Computed properties of Sr2Si2AsP3 (C2)

This crystal was built from SrSiAs2 (I-42d) by replacing 75% of the As by P in an ordered pattern.

Method
r2SCAN: meta-GGA DFT (our DFT code), gave the structure
HSE06: hybrid DFT (VASP), relaxed for itself
PBEsol: plane-wave DFT (our DFT code), relaxed for itself
HISS: hybrid DFT (our DFT code), relaxed for itself

Computing times, on virtual CPUs of a shared AMD EPYC server
Method | k-points | One run
r2SCAN (our DFT code) | 5×5×5 | 54 s on 1 CPU
PBEsol (our DFT code) | 5×5×5 | 39 s on 1 CPU
HSE06 (VASP) | 3×3×3 | not given
HISS (our DFT code) | 3×3×3 | 77 s on 1 CPU
One run is the wall time to compute the 8-atom cell from scratch, at fixed geometry with those k-points, plus any analysis of its bands, orbitals and charges, which differs between methods. Semilocal runs correct the energies, forces and stresses of HSE06 (VASP) and HISS (our DFT code) for a coarse k-mesh, and a single run's time leaves them out.

The formation energy's elemental references include orthorhombic P. HISS is a doubly range-separated hybrid on PBE, with exact exchange only at middle range. The HSE06 k-mesh is coarse, which can put its gap about 0.05 eV off.

Structure
The crystal is monoclinic (C2). Its primitive cell in extended XYZ format, in Å:
8
Lattice="-3.4434 3.424 3.923 3.4434 -3.5054 3.9969 3.4434 3.5054 -3.9969" pbc="T T T"
Si 0.026 -0.004 3.93
Si 3.469 -0.057 2.009
As 2.332 1.722 0.972
P 1.745 4.566 -1.053
P 1.105 1.681 4.931
P 1.745 -1.121 2.996
Sr 3.398 3.397 3.896
Sr -0.045 3.471 1.97

Si has 1 As at 2.35 and 3 P at 2.24 to 2.25 Å.

Properties
Property | r2SCAN | HSE06 | PBEsol | HISS
Band gap (eV) | 1.50 | 1.88 | 0.94 | 2.22
Formation energy (eV/atom) | −0.811 | −0.748 | −0.693 | n/a
Volume per atom (Å³) | 23.62 | 23.51 | 22.86 | 23.44
Mean static permittivity | 15.8 | n/a | n/a | n/a
Bulk modulus (GPa) | n/a | n/a | 56 | 60
Harmonic-mean hole mass (m_e) | 0.40 | 0.37 | 0.34 | 0.38

In r2SCAN the gap is direct; the valence edge is mainly P p and As p; the conduction edge is mainly Si p and Sr d.

Stability
At 0 K, r2SCAN finds no imaginary vibration at the zone centre.